Relaxed structures: PtAg5

The crystal structure of PtAg5 was changed from P-62m to P4/mmm or P-6m2. The composition was held, and the atoms and the lattice relaxed within each structure's symmetry.

PtAg5 (P-62m), relaxed in TM (VASP):
{"group": "P-62m", "cell": {"a": 4.936, "c": 4.678}, "sites": [["Ag", "2c", "1/3", "2/3", 0], ["Ag", "3g", 0, 0.6713, 0.5], ["Pt", "1a", 0, 0, 0]]}

PtAg5 (P4/mmm), relaxed in TM (VASP):
{"group": "P4/mmm", "cell": {"a": 2.84, "c": 12.196}, "sites": [["Ag", "1d", 0.5, 0.5, 0.5], ["Ag", "2g", 0, 0, 0.331], ["Ag", "2h", 0.5, 0.5, 0.1625], ["Pt", "1a", 0, 0, 0]]}

PtAg5 (P-6m2), relaxed in TM (VASP):
{"group": "P-6m2", "cell": {"a": 2.832, "c": 14.158}, "sites": [["Ag", "1d", "1/3", "2/3", 0.5], ["Ag", "2g", 0, 0, 0.3319], ["Ag", "2h", "1/3", "2/3", 0.1646], ["Pt", "1a", 0, 0, 0]]}
